Relaxed structures: Ba2LaIrO6

In Ba2LaIrO6, every Ir atom was replaced by Co or Rh. Each began in the structure of Ba2LaIrO6, and the atoms and the lattice relaxed within its symmetry.

Ba2LaCoO6 (Fm-3m), spin-polarized, relaxed in PBEsol (VASP):
{"group": "Fm-3m", "cell": {"a": 8.3}, "sites": [["Ba", "8c", 0.25, 0.25, 0.25], ["Co", "4b", 0, 0, 0.5], ["La", "4a", 0, 0, 0], ["O", "24e", 0, 0, 0.277]]}

Ba2LaRhO6 (C2/m), spin-polarized, relaxed in PBEsol (VASP):
{"group": "C2/m", "cell": {"a": 10.34, "b": 5.956, "c": 6.047, "beta": 125.21}, "sites": [["Ba", "4i", 0.2471, 0, 0.7435], ["La", "2a", 0, 0, 0], ["O", "4i", 0.2273, 0.5, 0.7793], ["O", "8j", 0.0279, 0.2692, 0.3018], ["Rh", "2d", 0, 0.5, 0.5]]}
